Relaxed structures: Pb4TeSe3

One point defect at a time was put into Pb4TeSe3: Te vacancy; H interstitial. The perfect cell has 32 atoms. Its lattice was held, and the atoms relaxed.

A neutral Te vacancy in Pb4TeSe3 (Pm-3m), 32-atom cell, relaxed in PBEsol (VASP):
{"group": "Im-3m", "cell": {"a": 12.397}, "sites": [["Pb", "8c", 0.25, 0.25, 0.25], ["Pb", "12d", 0, 0.25, 0.5], ["Pb", "12e", 0, 0, 0.2368], ["Se", "24h", 0, 0.2492, 0.2492], ["Te", "6b", 0, 0, 0.5]]}

A neutral H interstitial in Pb4TeSe3 (Pm-3m), 32-atom cell, relaxed in PBEsol (VASP):
33
Lattice="6.1983 6.1983 -6.1983 -6.1983 6.1983 6.1983 6.1983 6.1983 6.1983" pbc="T T T"
Pb 6.197 9.262 -3.051
Se 9.296 9.302 -3.085
Pb 3.1 6.071 -3.026
Se 3.098 9.207 -3.018
Pb 9.293 9.487 -0.072
Se -0.002 3.076 0.055
Pb 0.064 6.169 0.056
Se 3.099 6.162 0.051
Pb 6.136 6.174 0.06
Pb 3.097 9.235 0.125
Se -0.008 9.277 0.051
Se 6.203 9.278 0.051
Pb -0.01 12.375 0.065
Se 3.098 12.362 0.127
Pb 6.207 12.38 0.062
Se 9.296 12.41 0.051
Pb 3.097 6.245 3.132
Se -3.1 9.197 3.101
Pb -0.006 9.262 3.145
Pb 6.202 9.262 3.145
Pb 3.1 12.472 3.06
Pb 6.197 15.461 3.148
Te -0.015 6.164 3.157
Se 3.098 9.299 3.183
Te 0.004 12.362 3.166
Te 6.196 12.362 3.163
Pb -3.102 5.988 3.444
Pb -3.098 9.289 6.191
Se 3.099 12.356 6.224
Pb 3.101 9.18 6.332
Se 0.001 9.276 6.253
H 3.126 13.354 7.381
Te 0.01 12.362 9.358
